Computed properties of Ag3AuTe2 (R32)

This crystal was derived from Ag3AuS2 (R32) by replacing S by Te.

VASP relaxed the cell in r2SCAN, with PBE PAW potentials (Ag, Te, Au), a 450 eV cutoff, Gaussian smearing of 0.02 eV. That geometry also served for MS2 (GPAW). A copy was also relaxed with PBEsol (VASP) and the machine-learned potential PET-OMAD-S+D3(BJ).

Computing times, on virtual CPUs of a shared AMD EPYC server
Method | k-points | One run
r2SCAN (VASP) | 5×5×5 | not given
r2SCAN (GPAW) | 5×5×5 | 3 min on 4 CPUs
PBEsol (VASP) | 5×5×5 | not given
MS2 (GPAW) | 5×5×5 | 2.7 min on 2 CPUs
PET-OMAD-S+D3(BJ) | n/a | under 1 s on 1 CPU
One run is the wall time to compute the 6-atom cell from scratch, at fixed geometry with those k-points, plus any analysis of its bands, orbitals and charges, which differs between methods.

Spin-orbit coupling is left out of the properties listed below, though the crystal holds Te.

data_Ag3AuTe2
_symmetry_space_group_name_H-M 'R32'
_symmetry_Int_Tables_number 155
_cell_length_a 8.165
_cell_length_b 8.165
_cell_length_c 9.068
_cell_angle_alpha 90
_cell_angle_beta 90
_cell_angle_gamma 120
loop_
_atom_site_label
_atom_site_fract_x
_atom_site_fract_y
_atom_site_fract_z
Te1 0 0 0.2846
Ag1 0 0.6558 0
Au1 0 0 0

Property | r2SCAN | PBEsol | PET-OMAD-S+D3(BJ) | MS2
Band gap (eV) | 1.21 | 0.81 | n/a | 0.94
Formation energy (eV/atom) | −0.048 | 0.065 | 0.238 | n/a
Volume per atom (Å³) | 29.08 | 27.75 | 26.71 | n/a
Harmonic-mean hole mass (m_e) | 0.79 | 0.64 | n/a | n/a
Highest TO phonon at Γ (cm⁻¹) | n/a | 199 | 210 | n/a

In r2SCAN the gap is indirect; the valence edge is mainly Te p and Ag d.

A sample of this composition has been made, with a cell that fits I4132 (quoted by Won et al., 2024).

At 0 K, PBEsol finds almost no stiffness against one strain.